Computed properties of Ba2NiHg (R3m)

This crystal was built from Ba2NiZn (R3m) by replacing Zn by Hg.

Method
The DFT code relaxed the cell in r2SCAN, with the DFT code's soft PAW datasets, plane waves to 500 eV, Gaussian smearing of 0.1 eV. A copy was also relaxed with the hybrid HSE06, PBEsol and the machine-learned potential PET-OMat-S.

Computing times, on virtual CPUs of a shared AMD EPYC server
Method | k-points | One run
r2SCAN | 10×10×10 | 2.4 min on 1 CPU
PBEsol | 10×10×10 | 86 s on 1 CPU
r2SCAN+rVV10 | 10×10×10 | 1.8 min on 2 CPUs
HSE06 | 8×8×8 | 80 s on 8 CPUs
PET-OMat-S | n/a | under 1 s on 1 CPU
One run is the wall time to compute the 4-atom cell from scratch, at fixed geometry with those k-points, plus any analysis of its bands, orbitals and charges, which differs between methods.

The properties listed below are for a state with no moment on Ni. The Fermi velocity is from interpolated bands, which at times puts it 10 to 20% too low. HSE06 tends to make a metal's bands too wide and its moments too large, so a GGA is often nearer to measurement. The density of states is a broadened average over interpolated bands, and can be 20% or more from the value at the Fermi level itself.

Structure
data_Ba2NiHg
_symmetry_space_group_name_H-M 'R3m'
_symmetry_Int_Tables_number 160
_cell_length_a 4.617
_cell_length_b 4.617
_cell_length_c 25.399
_cell_angle_alpha 90
_cell_angle_beta 90
_cell_angle_gamma 120
loop_
_atom_site_label
_atom_site_fract_x
_atom_site_fract_y
_atom_site_fract_z
Ni1 0 0 0.5825
Hg1 0 0 0.2487
Ba1 0 0 0.9986
Ba2 0 0 0.8321

Properties
Property | r2SCAN | HSE06 | PBEsol | PET-OMat-S
Formation energy (eV/atom) | −0.191 | −0.202 | −0.204 | −0.180
Volume per atom (Å³) | 39.08 | 39.47 | 36.69 | 39.04
Bulk modulus (GPa) | n/a | n/a | 18 | 19
Density of states at E_F (states/eV per atom) | 0.85 | 0.66 | 0.87 | n/a
Shear modulus (GPa) | n/a | n/a | 4 | 4
Debye temperature from elasticity (K) | n/a | n/a | 84 | 81
Highest phonon at Γ (cm⁻¹) | 130 | 121 | 145 | 130
Mean Fermi velocity (10⁵ m/s) | 3.1 | 3.7 | 3.0 | n/a

It has no band gap in r2SCAN. It has none in HSE06 either.

Stability
At 0 K, r2SCAN finds no imaginary vibration at the zone centre.